Relaxed structures: Mo2S3Se

In Mo2S3Se, one S atom in 12 (site 3 of 3) was replaced by P, Cl or As. All runs used one cell of 24 atoms, in which the atoms and the lattice relaxed.

P substituting for S (site 3 of 3) in Mo2S3Se (P3m1), 1 in 12, relaxed in PBE+D3(BJ) (GPAW):
{"group": "P3m1", "cell": {"a": 6.383, "c": 11.978}, "sites": [["Mo", "1a", 0, 0, 0.7445], ["Mo", "1b", "1/3", "2/3", 0.2491], ["Mo", "3d", 0.3336, 0.1668, 0.25], ["Mo", "3d", 0.5001, 0.0003, 0.7452], ["P", "1a", 0, 0, 0.1195], ["S", "1a", 0, 0, 0.3788], ["S", "1b", "1/3", "2/3", 0.6172], ["S", "3d", 0.0031, 0.5015, 0.3791], ["S", "3d", 0.3339, 0.167, 0.6167], ["S", "3d", 0.5004, 0.0008, 0.1216], ["Se", "1b", "1/3", "2/3", 0.8879], ["Se", "3d", 0.3313, 0.1657, 0.8883]]}

Cl substituting for S (site 3 of 3) in Mo2S3Se (P3m1), 1 in 12, relaxed in PBE+D3(BJ) (GPAW):
{"group": "P3m1", "cell": {"a": 6.364, "c": 12.238}, "sites": [["Cl", "1a", 0, 0, 0.116], ["Mo", "1a", 0, 0, 0.7423], ["Mo", "1b", "1/3", "2/3", 0.2543], ["Mo", "3d", 0.0003, 0.5001, 0.742], ["Mo", "3d", 0.3385, 0.1692, 0.2541], ["S", "1a", 0, 0, 0.3786], ["S", "1b", "1/3", "2/3", 0.6159], ["S", "3d", 0.001, 0.5005, 0.1268], ["S", "3d", 0.3331, 0.1666, 0.6161], ["S", "3d", 0.5014, 0.0029, 0.3816], ["Se", "1b", "1/3", "2/3", 0.883], ["Se", "3d", 0.3338, 0.1669, 0.8827]]}

As substituting for S (site 3 of 3) in Mo2S3Se (P3m1), 1 in 12, relaxed in PBE+D3(BJ) (GPAW):
{"group": "P3m1", "cell": {"a": 6.394, "c": 12.027}, "sites": [["As", "1a", 0, 0, 0.1103], ["Mo", "1a", 0, 0, 0.7437], ["Mo", "1b", "1/3", "2/3", 0.2514], ["Mo", "3d", 0.3362, 0.1681, 0.2527], ["Mo", "3d", 0.5, 0, 0.7439], ["S", "1a", 0, 0, 0.3783], ["S", "1b", "1/3", "2/3", 0.6166], ["S", "3d", 0.0032, 0.5016, 0.3808], ["S", "3d", 0.3336, 0.1668, 0.6163], ["S", "3d", 0.5003, 0.0007, 0.1244], ["Se", "1b", "1/3", "2/3", 0.8864], ["Se", "3d", 0.3325, 0.1662, 0.8863]]}
